Magnetic moments of Mn2W2O7 (C2/m)

The starting structure is that of Hg2Mo2O7 (P2/c), with Hg replaced by Mn, and Mo replaced by W.

VASP relaxed the atoms and the lattice in PBE+U, with PBE PAW potentials (O, Mn_pv, W_sv), a 520 eV cutoff, Gaussian smearing of 0.05 eV, U = 3.9 eV on Mn d, U = 6.2 eV on W d and 4×6×2 k-points along the computed cell's own vectors. r2SCAN was run once at that geometry, with no U, from the same starting spins. The spins are collinear and spin–orbit coupling is left out, so no moment has an orbital part. An atom's moment is the part within a sphere round it, so the atoms' moments needn't add up to the cell's. In a test, such moments on V to Ni lay typically 0.2 to 0.4 μB from measured ordered moments. In a test, a search of spin orders like the one below ended with antiparallel spins for three in four known antiferromagnets, and with parallel ones for seven in eight ferromagnets.

Computing times, on virtual CPUs of a shared server
Method | k-points | Work | Runs | Total CPU time
PBE+U (VASP) | 4×6×2 | 1 cell of 22 atoms, relaxed | 8 | 10 h
r2SCAN (VASP) | 4×6×2 | 1 cell of 22 atoms, fixed geometry | 1 | 63 min
A total includes any relaxation, mostly from another method's geometry, and further runs for band edges, spin states, other properties or references, whose cells and meshes can differ.

The atoms moved far, or the cell changed much in shape, as it relaxed. So its bonds may not be those of the starting structure. The PBE+U formation energy is against the pure elements, each relaxed by the same method but with no U on Mn or W. It includes the fitted corrections of Wang et al. (2021) that the Materials Project uses: −0.687 eV for each O, −1.668 eV for each Mn and −4.438 eV for each W. In a test on known compounds, such values lay typically 0.05 eV per atom from measured enthalpies, and over 0.18 in one case of ten. It doesn't show whether the crystal is stable against other compounds.

The crystal is monoclinic (C2/m). Its 22-atom cell in extended XYZ format, in Å:
22
Lattice="6.3934 0 0.991 0 3.8803 0 -1.5715 0 12.0563" pbc="T T T"
O -0.393 0.97 3.014
O -1.179 2.91 9.042
O 4.305 2.91 2.857
O 1.302 2.91 4.162
O 0.517 0.97 10.19
O 3.52 0.97 8.885
O 5.32 0.97 1.207
O 0.288 0.97 5.812
O 2.464 2.91 10.776
O 1.572 2.91 8.299
O 2.358 0.97 2.271
O -0.498 2.91 11.84
O 4.534 2.91 7.235
O 3.25 0.97 4.748
Mn 4.534 0.97 6.365
Mn 1.073 0.97 0.654
Mn 0.287 2.91 6.683
Mn 3.749 2.91 12.393
W 4.289 0.97 2.988
W 1.318 0.97 4.031
W 0.533 2.91 10.059
W 3.504 2.91 9.016

Spin moments in μB, in the same order of atoms:
PBE+U: 0.00 0.00 −0.04 0.04 −0.04 0.04 −0.03 0.03 0.00 0.00 0.00 −0.03 0.03 0.00 4.61 −4.61 4.61 −4.61 0.82 −0.82 0.82 −0.82
r2SCAN: 0.00 0.00 −0.04 0.04 −0.04 0.04 −0.06 0.06 −0.01 0.01 −0.01 −0.06 0.06 0.01 4.51 −4.51 4.51 −4.51 0.30 −0.30 0.30 −0.30

Net spin moment of the 22-atom cell: PBE+U gives 0.00 μB, r2SCAN gives 0.00 μB
Formation energy: PBE+U gives −2.073 eV/atom
Volume: PBE+U gives 13.87 Å³ per atom

In PBE+U the state given has antiparallel spins that cancel, and a gap at the computed k-points. Its spins started with sizes of 5 μB on Mn and 0.6 μB on W. The crystal was first relaxed from a start with parallel spins, and two other patterns of signs were then tried at that geometry. The lower lay 22 meV per atom of Mn or W below the first state, so it was relaxed in its turn and is the one given. The first had parallel spins, with a net moment of 24.00 μB for this cell. An order that wasn't tried may lie lower. The relaxation kept the symmetry of the atoms and their starting spins. Any distortions of under 0.02 Å were then averaged out. The crystal started in the space group P2/c and ended in C2/m. That change may belong to this one state at 0 K, and need not be seen in a sample. r2SCAN reached another spin state than PBE+U did.